LiAgAlInS4 (I-4)

This crystal was derived from LiAgAl2S4 (I-4) by replacing 50% of the Al by Ga in an ordered pattern, then replacing Ga by In.

Our DFT code relaxed the cell in HSE06, with our DFT code's soft PAW datasets, plane waves to 420 eV, Gaussian smearing of 0.02 eV. A copy was also relaxed with r2SCAN (our DFT code) and the machine-learned potential PET-OMat-S.

Computing times, on virtual CPUs of a shared AMD EPYC server
Method | k-points | One run
HSE06 (our DFT code) | 6×6×6 | 74 s on 4 CPUs
r2SCAN (our DFT code) | 6×6×6 | 61 s on 1 CPU
MGGAC (VASP) | 6×6×6 | not given
mBJ (VASP) | 6×6×6 | not given
DD-r2SCANH (our DFT code) | 4×4×4 | 65 s on 2 CPUs
PET-OMat-S | n/a | under 1 s on 1 CPU
One run is the wall time to compute the 8-atom cell from scratch, at fixed geometry with those k-points, plus any analysis of its bands, orbitals and charges, which differs between methods. One run of DD-r2SCANH (our DFT code) leaves out the run for its permittivity.

The formation energy's elemental references include the S8 molecule.

The crystal is tetragonal (I-4). Its primitive cell in POSCAR format:
LiAgAlInS4
1.0
-2.8655 2.8655 5.3837
2.8655 -2.8655 5.3837
2.8655 2.8655 -5.3837
Li In Al S Ag
1 1 1 4 1
Direct
0 0 0
0.5 0.5 0
0.75 0.25 0.5
0.3987 0.9034 0.0468
0.0966 0.1433 0.4953
0.8567 0.352 0.9532
0.648 0.6013 0.5047
0.25 0.75 0.5

Property | Method and value
Band gap (eV) | HSE06 gives 3.01, r2SCAN gives 2.31
Formation energy (eV/atom) | HSE06 gives −0.998, r2SCAN gives −1.047, PET-OMat-S gives −0.872
Volume per atom (Å³) | HSE06 gives 22.10, r2SCAN gives 22.01, PET-OMat-S gives 22.45
Bulk modulus (GPa) | HSE06 gives 51, r2SCAN gives 52, PET-OMat-S gives 47
Harmonic-mean electron mass (m_e) | r2SCAN gives 0.303
Harmonic-mean hole mass (m_e) | r2SCAN gives 1.58

mBJ in the program VASP disagrees on the harmonic-mean hole mass, giving 2.10 m_e. The cohesive energies that follow leave out zero-point motion and spin-orbit coupling. Auxiliary-field quantum Monte Carlo (AFQMC, in our DFT code with VASP) gives a cohesive energy of 3.90 ± 0.08 eV/atom at the HSE06 geometry, while PBEsol gives 3.95, r2SCAN gives 3.81, Hartree-Fock gives 2.50 and the RPA on Hartree-Fock's orbitals gives 3.56.

At 0 K, PBEsol in our DFT code finds no imaginary vibration at the zone centre.